Computed properties of Mg2Ni10AsP3 (C2)

This crystal was derived from MgNi5P2 (Immm) by replacing 25% of the P by As in an ordered pattern.

Our DFT code relaxed the cell in r2SCAN, with our DFT code's soft PAW datasets, plane waves to 500 eV, Gaussian smearing of 0.1 eV. A copy was also relaxed with the hybrid HSE06 (our DFT code) and PBEsol (our DFT code).

Computing times, on virtual CPUs of a shared AMD EPYC server
Method | k-points | One run
r2SCAN (our DFT code) | 6×6×5 | 4.6 min on 1 CPU
r2SCAN (VASP) | 6×6×5 | not given
PBEsol (our DFT code) | 6×6×5 | 3.2 min on 1 CPU
r2SCAN (our DFT code, second run) | 6×6×5 | 6.3 min on 2 CPUs
HSE03 (our DFT code) | 6×6×5 | 6.8 min on 8 CPUs
HSE06 (our DFT code) | 6×6×5 | 3.2 min on 16 CPUs
One run is the wall time to compute the 16-atom cell from scratch, at fixed geometry with those k-points, plus any analysis of its bands, orbitals and charges, which differs between methods.

The properties listed below are for a state with no moment on Ni. The formation energy's elemental references include orthorhombic P. HSE06 tends to make a metal's bands too wide and its moments too large, so a GGA is often nearer to measurement. The density of states is a broadened average over interpolated bands, and can be 20% or more from the value at the Fermi level itself.

The crystal is monoclinic (C2). Its primitive cell in POSCAR format:
Mg2Ni10AsP3
1.0
-1.7354 3.2262 -4.4139
1.7354 -3.2262 -4.4139
-6.9405 0.0006 0
Mg As P Ni
2 1 3 10
Direct
0.0089 0.0005 0.0037
0.0005 0.0089 0.4963
0.755 0.755 0.75
0.7474 0.7474 0.25
0.251 0.251 0.75
0.2521 0.2521 0.25
0.4975 0.4975 0.75
0.4992 0.4992 0.25
0.8448 0.4474 0.9067
0.845 0.4464 0.3944
0.1694 0.5331 0.5905
0.1521 0.5501 0.1001
0.4474 0.8448 0.5933
0.4464 0.845 0.1056
0.5331 0.1694 0.9095
0.5501 0.1521 0.3999

Property | r2SCAN | HSE06 | PBEsol
Formation energy (eV/atom) | −0.435 | −0.449 | −0.479
Volume per atom (Å³) | 12.35 | 12.38 | 12.25
Density of states within 0.4 eV of E_F (states/eV per atom) | 0.56 | 0.37 | 0.57

It has no band gap in r2SCAN, and the states at the Fermi level are mainly Ni d. It has none in HSE03 or HSE06 either.

At 0 K, PBEsol finds no imaginary vibration at the zone centre. Its r2SCAN energy of mixing from MgNi5P2 and MgNi5As2 in the Immm structure is +4 meV/atom.